Relaxed structures: SnSi4Ge5

One point defect at a time was put into SnSi4Ge5: Si vacancy (site 2 of 4); Li interstitial. The perfect cell has 30 atoms. Its lattice was held, and the atoms relaxed.

SnSi4Ge5 (Cm), relaxed in PBE (GPAW):
{"group": "Cm", "cell": {"a": 13.408, "b": 4.045, "c": 9.914, "beta": 119.4}, "sites": [["Ge", "2a", 0.0866, 0.5, 0.6266], ["Ge", "2a", 0.2041, 0, 0.0704], ["Ge", "2a", 0.2973, 0.5, 0.4538], ["Ge", "2a", 0.4147, 0, 0.8533], ["Ge", "2a", 0.4971, 0.5, 0.2451], ["Si", "2a", 0.0042, 0, 0.0035], ["Si", "2a", 0.0958, 0.5, 0.3891], ["Si", "2a", 0.3029, 0.5, 0.2111], ["Si", "2a", 0.3966, 0, 0.5967], ["Sn", "2a", 0.2007, 0, 0.8003]]}

A neutral Si vacancy (site 2 of 4) in SnSi4Ge5 (Cm), 30-atom cell, relaxed in PBE (GPAW):
29
Lattice="-6.7041 -6.0682 -0.0038 -6.7041 6.0682 -0.0038 4.8708 0 -8.6344" pbc="T T T"
Si -1.739 -1.997 -8.591
Si -8.397 0 -8.588
Si -1.739 1.997 -8.591
Ge 0.643 -1.997 -8.075
Ge 0.643 1.997 -8.075
Ge -6.021 0 -8.026
Si -5.407 -2.056 -6.846
Si 1.207 0 -6.778
Si -5.407 2.056 -6.846
Ge -2.981 -1.98 -6.467
Ge -9.725 0 -6.491
Ge -2.981 1.98 -6.467
Si -2.368 -4.033 -5.26
Si -2.368 4.033 -5.26
Si -2.552 0 -5.044
Ge -6.652 -2.045 -4.737
Ge -0.057 0 -4.651
Ge -6.652 2.045 -4.737
Ge -5.694 0 -3.554
Si -6.045 -4.042 -3.456
Si -6.045 4.042 -3.456
Ge -3.626 -3.885 -3.19
Ge -3.626 3.885 -3.19
Sn -3.006 -1.558 -1.823
Sn -9.624 0 -1.753
Sn -3.006 1.558 -1.823
Ge -6.97 0 -1.326
Ge -7.095 -4.054 -1.242
Ge -7.095 4.054 -1.242

A neutral Li interstitial in SnSi4Ge5 (Cm), 30-atom cell, relaxed in PBE (GPAW):
31
Lattice="-6.7041 -6.0682 -0.0038 -6.7041 6.0682 -0.0038 4.8708 0 -8.6344" pbc="T T T"
Si -1.793 -1.981 -8.574
Si -8.492 0 -8.617
Si -1.793 1.981 -8.574
Ge 0.557 -2.039 -8.011
Ge -6.143 0 -8.031
Ge 0.557 2.039 -8.011
Si 1.235 0 -6.872
Si -5.513 -2.011 -6.806
Si -5.513 2.011 -6.806
Ge -3.079 -2.023 -6.503
Ge 3.655 0 -6.524
Ge -3.079 2.023 -6.503
Si -2.446 -4.048 -5.29
Si -2.446 0 -5.281
Si -2.446 4.048 -5.29
Ge -0.013 0 -4.799
Ge -6.773 -2.022 -4.72
Ge -6.773 2.022 -4.72
Si -6.124 -4.037 -3.496
Si -6.157 0 -3.488
Si -6.124 4.037 -3.496
Ge -3.726 -4.071 -3.246
Ge -3.763 0 -3.221
Ge -3.726 4.071 -3.246
Li -1.227 0 -2.557
Sn -3.073 -2.071 -1.714
Sn -9.745 0 -1.722
Sn -3.073 2.071 -1.714
Ge -7.135 0 -1.268
Ge -7.114 -3.987 -1.238
Ge -7.114 3.987 -1.238
